Relaxed structures: SbTaSe4

Sheets with different numbers of (100) layers were taken from layered SbTaSe4, stacked as in the bulk. Indices refer to the conventional cell of the ordered crystal (Cm). Each sheet stands free in vacuum, and its atoms and in-plane lattice relaxed.

SbTaSe4 (Cm), relaxed in PBE+D3(BJ) (GPAW):
{"group": "Cm", "cell": {"a": 12.516, "b": 3.553, "c": 6.617, "beta": 100.76}, "sites": [["Sb", "2a", 0.0088, 0, 0.9924], ["Se", "2a", 0.1323, 0, 0.6786], ["Se", "2a", 0.1394, 0.5, 0.2573], ["Se", "2a", 0.3625, 0, 0.1494], ["Se", "2a", 0.3633, 0.5, 0.5987], ["Ta", "2a", 0.4918, 0, 0.4897]]}

SbTaSe4 (Cm), relaxed in LDA (SIESTA):
{"group": "Cm", "cell": {"a": 12.295, "b": 3.553, "c": 6.628, "beta": 100.51}, "sites": [["Sb", "2a", 0.008, 0, 0.9893], ["Se", "2a", 0.134, 0, 0.6761], ["Se", "2a", 0.1416, 0.5, 0.2583], ["Se", "2a", 0.3601, 0, 0.155], ["Se", "2a", 0.3619, 0.5, 0.598], ["Ta", "2a", 0.4923, 0, 0.4893]]}

A sheet of SbTaSe4 (Cm), 1 layer, relaxed in PBE+D3(BJ) (GPAW):
6
Lattice="6.6477 0 0 0 3.5246 0 0 0 16.4053" pbc="T T F"
Se 2.395 0 6.516
Se 5.287 1.762 6.48
Sb 0.091 0 8.187
Ta 3.379 1.762 8.187
Se 2.395 0 9.857
Se 5.287 1.762 9.894

A sheet of SbTaSe4 (Cm), 1 layer, relaxed in LDA (SIESTA):
6
Lattice="6.61 0 0 0 3.5066 0 0 0 16.4053" pbc="T T F"
Se 2.387 0 6.519
Se 5.241 1.753 6.481
Sb 0.111 0 8.187
Ta 3.362 1.753 8.187
Se 2.387 0 9.855
Se 5.241 1.753 9.892

A sheet of SbTaSe4 (Cm), 2 layers, relaxed in PBE+D3(BJ) (GPAW):
12
Lattice="6.6217 0 0 0 3.5425 0 0 0 22.5607" pbc="T T F"
Se 2.383 0 6.503
Se 5.244 1.771 6.461
Sb 0.059 0 8.141
Ta 3.342 1.771 8.186
Se 2.361 0 9.835
Se 5.267 1.771 9.868
Se 6.508 0 12.672
Se 3.509 1.771 12.67
Ta 4.548 0 14.236
Sb 1.25 1.771 14.515
Se 3.642 1.771 15.995
Se 6.403 0 16.094

A sheet of SbTaSe4 (Cm), 2 layers, relaxed in LDA (SIESTA):
12
Lattice="6.6074 0 0 0 3.5239 0 0 0 22.5607" pbc="T T F"
Se 5.208 1.762 6.512
Se 2.392 0 6.557
Sb 0.093 0 8.167
Ta 3.339 1.762 8.249
Se 2.357 0 9.886
Se 5.239 1.762 9.919
Se 6.474 0 12.62
Se 3.499 1.762 12.621
Ta 4.541 0 14.168
Sb 1.268 1.762 14.489
Se 3.65 1.762 15.94
Se 6.363 0 16.046

A sheet of SbTaSe4 (Cm), 3 layers, relaxed in PBE+D3(BJ) (GPAW):
18
Lattice="6.6193 0 0 0 3.5446 0 0 0 28.7162" pbc="T T F"
Se 5.224 1.772 6.44
Se 2.379 0 6.49
Sb 0.049 0 8.107
Ta 3.329 1.772 8.184
Se 2.34 0 9.824
Se 5.26 1.772 9.847
Se 6.486 0 12.654
Se 3.513 1.772 12.656
Ta 4.536 0 14.241
Sb 1.245 1.772 14.457
Se 3.615 1.772 15.973
Se 6.417 0 16.064
Se 4.669 0 18.842
Se 1.058 1.772 18.848
Ta 5.712 1.772 20.399
Sb 2.414 0 20.7
Se 4.813 0 22.167
Se 0.943 1.772 22.27

A sheet of SbTaSe4 (Cm), 3 layers, relaxed in LDA (SIESTA):
18
Lattice="6.6114 0 0 0 3.5292 0 0 0 28.7162" pbc="T T F"
Se 5.199 1.765 6.536
Se 2.401 0 6.591
Sb 0.088 0 8.175
Ta 3.337 1.765 8.294
Se 2.347 0 9.919
Se 5.244 1.765 9.942
Se 6.451 0 12.649
Se 3.507 1.765 12.655
Ta 4.531 0 14.228
Sb 1.269 1.765 14.462
Se 3.623 1.765 15.966
Se 6.387 0 16.066
Se 4.658 0 18.752
Se 1.031 1.765 18.754
Ta 5.703 1.765 20.29
Sb 2.424 0 20.634
Se 4.817 0 22.069
Se 0.911 1.765 22.179
